Computed properties of Ta2RuNiSn2 (I-42d)

The starting structure is a calculated one from the Open Quantum Materials Database.

How was it computed?
VASP relaxed the cell in r2SCAN, with PBE PAW potentials (Ni, Ru_pv, Sn_d, Ta_pv), a 450 eV cutoff, Gaussian smearing of 0.02 eV. That geometry also served for the hybrid HSE06 (VASP). A copy was also relaxed with PBEsol (VASP).

Computing times, on virtual CPUs of a shared Intel Xeon server
Method | k-points | One run
r2SCAN (VASP) | 6×6×6 | not given
r2SCAN (GPAW) | 6×6×6 | 37 min on 8 CPUs
PBEsol (VASP) | 6×6×6 | not given
LAK (VASP) | 6×6×6 | not given
TASK (VASP) | 6×6×6 | not given
HSE06 (VASP) | 3×3×3 | not given
One run is the wall time to compute the 12-atom cell from scratch, at fixed geometry with those k-points, plus any analysis of its bands, orbitals and charges, which differs between methods.

The properties listed below are for a state with no moment on Ni.

Where are the atoms?
The crystal is tetragonal (I-42d). Its primitive cell in extended XYZ format, in Å:
12
Lattice="-3.0412 3.0412 6.0601 3.0412 -3.0412 6.0601 3.0412 3.0412 -6.0601" pbc="T T T"
Ni 0 3.041 3.03
Ni 0 0 0
Ru 3.041 0 3.03
Ru 0 0 6.06
Sn 4.562 1.444 -1.515
Sn 1.444 1.521 1.515
Sn -1.521 1.597 4.545
Sn 1.597 1.521 7.575
Ta 1.521 1.504 4.545
Ta 4.545 1.521 1.515
Ta 1.521 1.537 -1.515
Ta -1.504 1.521 7.575

What does the calculation predict?
Property | Method and value
Band gap (eV) | r2SCAN gives 0.41, HSE06 gives 0.64, PBEsol gives 0.30
Formation energy (eV/atom) | r2SCAN gives −0.281, PBEsol gives −0.253
Volume per atom (Å³) | r2SCAN gives 18.68, PBEsol gives 18.35
Harmonic-mean electron mass (m_e) | r2SCAN gives 0.643, PBEsol gives 0.640

In r2SCAN the gap is indirect; the valence edge is mainly Ta d and Ru d; the conduction edge is mainly Ta d and Ni d.

What is known of its stability?
At 0 K, the machine-learned potential MACE-MPA-0 finds no imaginary vibration at the zone centre.